Relaxed structures: AgCu2SnSe4

In AgCu2SnSe4, one Sn atom in 4 was replaced by Mn, In or Bi. All runs used one cell of 32 atoms, in which the atoms and the lattice relaxed.

Mn substituting for Sn in AgCu2SnSe4 (I-42m), 1 in 4, spin-polarized, relaxed in r2SCAN:
{"group": "I-4m2", "cell": {"a": 8.155, "c": 22.617}, "sites": [["Ag", "4e", 0, 0, 0.2496], ["Ag", "4f", 0, 0.5, 0.5055], ["Cu", "16j", 0.246, 0.2504, 0.6231], ["Mn", "2b", 0, 0, 0.5], ["Se", "8i", 0, 0.2335, 0.5673], ["Se", "8i", 0, 0.2511, 0.0687], ["Se", "8i", 0, 0.2514, 0.3203], ["Se", "8i", 0, 0.2524, 0.821], ["Sn", "2a", 0, 0, 0], ["Sn", "2c", 0, 0.5, 0.25], ["Sn", "2d", 0, 0.5, 0.75]]}

Mn substituting for Sn in AgCu2SnSe4 (I-42m), 1 in 4, spin-polarized, relaxed in PBEsol:
{"group": "I-4m2", "cell": {"a": 8.054, "c": 22.408}, "sites": [["Ag", "4e", 0, 0, 0.2467], ["Ag", "4f", 0, 0.5, 0.5059], ["Cu", "16j", 0.2458, 0.2477, 0.6224], ["Mn", "2b", 0, 0, 0.5], ["Se", "8i", 0, 0.2268, 0.5646], ["Se", "8i", 0, 0.2449, 0.3198], ["Se", "8i", 0, 0.2522, 0.8236], ["Se", "8i", 0, 0.2554, 0.0689], ["Sn", "2a", 0, 0, 0], ["Sn", "2c", 0, 0.5, 0.25], ["Sn", "2d", 0, 0.5, 0.75]]}

In substituting for Sn in AgCu2SnSe4 (I-42m), 1 in 4, relaxed in r2SCAN:
{"group": "I-4m2", "cell": {"a": 8.175, "c": 22.849}, "sites": [["Ag", "4e", 0, 0, 0.2519], ["Ag", "4f", 0, 0.5, 0.5014], ["Cu", "16j", 0.2481, 0.2512, 0.8752], ["In", "2b", 0, 0, 0.5], ["Se", "8i", 0, 0.2488, 0.0695], ["Se", "8i", 0, 0.2492, 0.5706], ["Se", "8i", 0, 0.2495, 0.8187], ["Se", "8i", 0, 0.2534, 0.3207], ["Sn", "2a", 0, 0, 0], ["Sn", "2c", 0, 0.5, 0.25], ["Sn", "2d", 0, 0.5, 0.75]]}

In substituting for Sn in AgCu2SnSe4 (I-42m), 1 in 4, relaxed in PBEsol:
{"group": "I-4m2", "cell": {"a": 8.074, "c": 22.801}, "sites": [["Ag", "4e", 0, 0, 0.2517], ["Ag", "4f", 0, 0.5, 0.5011], ["Cu", "16j", 0.2482, 0.2508, 0.8752], ["In", "2b", 0, 0, 0.5], ["Se", "8i", 0, 0.2458, 0.8193], ["Se", "8i", 0, 0.2494, 0.3212], ["Se", "8i", 0, 0.2522, 0.5707], ["Se", "8i", 0, 0.2526, 0.07], ["Sn", "2a", 0, 0, 0], ["Sn", "2c", 0, 0.5, 0.25], ["Sn", "2d", 0, 0.5, 0.75]]}

Bi substituting for Sn in AgCu2SnSe4 (I-42m), 1 in 4, relaxed in r2SCAN:
{"group": "I-4m2", "cell": {"a": 8.208, "c": 22.925}, "sites": [["Ag", "4e", 0, 0, 0.2519], ["Ag", "4f", 0, 0.5, 0.5006], ["Bi", "2b", 0, 0, 0.5], ["Cu", "16j", 0.2477, 0.2485, 0.8741], ["Se", "8i", 0, 0.2476, 0.0693], ["Se", "8i", 0, 0.25, 0.8184], ["Se", "8i", 0, 0.2541, 0.3198], ["Se", "8i", 0, 0.2573, 0.5743], ["Sn", "2a", 0, 0, 0], ["Sn", "2c", 0, 0.5, 0.25], ["Sn", "2d", 0, 0.5, 0.75]]}

Bi substituting for Sn in AgCu2SnSe4 (I-42m), 1 in 4, relaxed in PBEsol:
{"group": "I-4m2", "cell": {"a": 8.11, "c": 22.849}, "sites": [["Ag", "4e", 0, 0, 0.2514], ["Ag", "4f", 0, 0.5, 0.5003], ["Bi", "2b", 0, 0, 0.5], ["Cu", "16j", 0.2483, 0.2484, 0.1259], ["Se", "8i", 0, 0.2465, 0.8191], ["Se", "8i", 0, 0.25, 0.3203], ["Se", "8i", 0, 0.2514, 0.0699], ["Se", "8i", 0, 0.2611, 0.5744], ["Sn", "2a", 0, 0, 0], ["Sn", "2c", 0, 0.5, 0.25], ["Sn", "2d", 0, 0.5, 0.75]]}
